Relaxed structures: Li

Biaxial strain was applied to pure Li in the (111) plane. Positive strain is tensile. The atoms and the rest of the lattice relaxed, so that the only stress is the imposed one.

Li (Fm-3m), +1% biaxial strain in the (111) plane, relaxed in PBEsol (Quantum ESPRESSO):
{"group": "R-3m", "cell": {"a": 3.086, "c": 7.462}, "sites": [["Li", "3a", 0, 0, 0]]}

Li (Fm-3m), +2% biaxial strain in the (111) plane, relaxed in PBEsol (Quantum ESPRESSO):
{"group": "R-3m", "cell": {"a": 3.117, "c": 7.423}, "sites": [["Li", "3a", 0, 0, 0]]}

Li (Fm-3m), +3% biaxial strain in the (111) plane, relaxed in PBEsol (Quantum ESPRESSO):
{"group": "R-3m", "cell": {"a": 3.147, "c": 7.374}, "sites": [["Li", "3a", 0, 0, 0]]}

Li (Fm-3m), +3% biaxial strain in the (111) plane, other dimensions held, relaxed in PBEsol (Quantum ESPRESSO):
{"group": "R-3m", "cell": {"a": 3.147, "c": 7.485}, "sites": [["Li", "3a", 0, 0, 0]]}
